Relaxed structures: Hf2Se3

Films of Hf2Se3 with (010) faces were cut to different thicknesses. Each has the bulk's composition, and bare surfaces. The in-plane lattice was held at the bulk's, and all atoms relaxed.

Hf2Se3 (P21/m), relaxed in PBEsol:
{"group": "P2_1/m", "cell": {"a": 6.532, "b": 3.651, "c": 9.492, "beta": 103.4}, "sites": [["Hf", "2e", 0.1314, 0.75, 0.1485], ["Hf", "2e", 0.2791, 0.75, 0.5005], ["Se", "2e", 0.0218, 0.25, 0.3343], ["Se", "2e", 0.263, 0.25, 0.9918], ["Se", "2e", 0.4757, 0.25, 0.6859]]}

Hf2Se3 (P21/m), relaxed in r2SCAN+D3(BJ):
{"group": "P2_1/m", "cell": {"a": 6.646, "b": 3.734, "c": 9.403, "beta": 103.44}, "sites": [["Hf", "2e", 0.1386, 0.75, 0.1543], ["Hf", "2e", 0.2825, 0.75, 0.5007], ["Se", "2e", 0.0277, 0.25, 0.3388], ["Se", "2e", 0.2525, 0.25, 0.9924], ["Se", "2e", 0.4721, 0.25, 0.6854]]}

The (010) surface of Hf2Se3 (P21/m), 3.7 Å film, relaxed in r2SCAN:
10
Lattice="9.4429 -0.0645 0 -1.5499 6.5404 0 0 0 14.8265" pbc="T T F"
Se 8.827 1.001 5.946
Se 1.902 6.247 5.861
Se 5.469 3.73 6.271
Hf 1.521 0.673 7.29
Hf 4.491 1.617 7.403
Hf 3.402 4.859 7.424
Hf 6.372 5.803 7.537
Se 2.424 2.746 8.556
Se -0.935 5.475 8.88
Se 5.991 0.229 8.966

The (010) surface of Hf2Se3 (P21/m), 3.7 Å film, relaxed in PBEsol:
10
Lattice="9.4933 0.0009 0 -1.5142 6.3535 0 0 0 14.8265" pbc="T T F"
Se 1.967 6.102 5.809
Se 8.886 1.101 5.98
Se 5.531 3.696 6.299
Hf 1.533 0.618 7.268
Hf 4.544 1.589 7.401
Hf 3.436 4.765 7.426
Hf 6.446 5.736 7.558
Se 2.448 2.659 8.527
Se -0.907 5.253 8.846
Se 6.012 0.252 9.018

The (010) surface of Hf2Se3 (P21/m), 5.5 Å film, relaxed in r2SCAN:
15
Lattice="9.4429 -0.0645 0 -1.5499 6.5404 0 0 0 16.652" pbc="T T F"
Se 5.205 3.448 6.059
Se -0.117 1.086 6.167
Se 3.295 0.395 6.336
Hf 3.326 5.029 6.937
Hf 6.729 5.421 6.876
Se 6.464 0.162 8.326
Hf 1.333 0.624 8.326
Hf 4.325 1.826 8.327
Se 2.06 3.237 8.328
Se -0.827 4.532 8.322
Hf 3.328 5.029 9.717
Hf 6.73 5.418 9.773
Se 3.295 0.394 10.317
Se -0.117 1.081 10.486
Se 5.206 3.446 10.593

The (010) surface of Hf2Se3 (P21/m), 5.5 Å film, relaxed in PBEsol:
15
Lattice="9.4933 0.0009 0 -1.5142 6.3535 0 0 0 16.652" pbc="T T F"
Se 5.207 3.377 5.953
Se -0.092 1.007 6.19
Se 3.295 0.461 6.357
Hf 3.433 4.98 6.942
Hf 6.767 5.242 6.891
Se 6.551 0.279 8.326
Hf 1.329 0.549 8.326
Hf 4.4 1.877 8.326
Se 2.111 3.224 8.326
Se -0.827 4.291 8.327
Hf 3.433 4.979 9.71
Hf 6.767 5.243 9.762
Se 3.295 0.461 10.295
Se -0.092 1.008 10.462
Se 5.207 3.378 10.7

The (010) surface of Hf2Se3 (P21/m), 7.3 Å film, relaxed in r2SCAN:
20
Lattice="9.4429 -0.0645 0 -1.5499 6.5404 0 0 0 18.4777" pbc="T T F"
Se 4.59 3.693 5.998
Se 3.097 0.395 6.064
Se 8.752 0.503 6.081
Hf 6.276 5.103 7.372
Hf 2.895 5.175 7.397
Hf 1.138 0.643 7.916
Hf 4.309 1.862 8.013
Se -0.92 4.803 8.643
Se 6.179 0.025 8.742
Se 2.062 3.059 8.772
Se 5.83 3.417 9.706
Se 1.714 6.451 9.735
Se 8.813 1.673 9.834
Hf 3.584 4.614 10.464
Hf 6.755 5.833 10.562
Hf 4.998 1.301 11.081
Hf 1.617 1.373 11.106
Se -0.859 5.973 12.397
Se 4.796 6.081 12.414
Se 3.303 2.783 12.48

The (010) surface of Hf2Se3 (P21/m), 7.3 Å film, relaxed in PBEsol:
20
Lattice="9.4933 0.0009 0 -1.5142 6.3535 0 0 0 18.4777" pbc="T T F"
Se 4.656 3.645 6.007
Se 3.11 0.495 6.079
Se 8.765 0.505 6.119
Hf 2.943 5.102 7.415
Hf 6.314 4.956 7.474
Hf 1.135 0.608 7.87
Hf 4.301 1.96 8.073
Se 2.006 3.035 8.744
Se -0.9 4.642 8.706
Se 6.205 0.117 8.787
Se 5.973 3.319 9.734
Se 1.774 6.238 9.691
Se 8.879 1.712 9.771
Hf 3.678 4.395 10.405
Hf 6.844 5.746 10.607
Hf 1.665 1.398 11.004
Hf 5.036 1.252 11.063
Se -0.786 5.85 12.359
Se 4.87 5.86 12.399
Se 3.323 2.709 12.471

The (010) surface of Hf2Se3 (P21/m), 7.3 Å film, relaxed in r2SCAN+D3(BJ):
20
Lattice="9.4028 -0.0323 0 -1.5216 6.4687 0 0 0 18.4777" pbc="T T F"
Se 4.58 3.68 5.986
Se 3.062 0.423 6.056
Se 8.681 0.591 6.104
Hf 2.884 5.146 7.399
Hf 6.268 5.08 7.358
Hf 1.123 0.66 7.921
Hf 4.291 1.875 8.009
Se -0.887 4.738 8.611
Se 6.153 0.046 8.751
Se 2.047 3.048 8.79
Se 5.834 3.389 9.688
Se 1.729 6.391 9.727
Se 8.768 1.698 9.867
Hf 3.591 4.561 10.468
Hf 6.759 5.777 10.557
Hf 4.997 1.291 11.078
Hf 1.613 1.356 11.119
Se -0.8 5.846 12.374
Se 4.819 6.013 12.422
Se 3.301 2.757 12.492
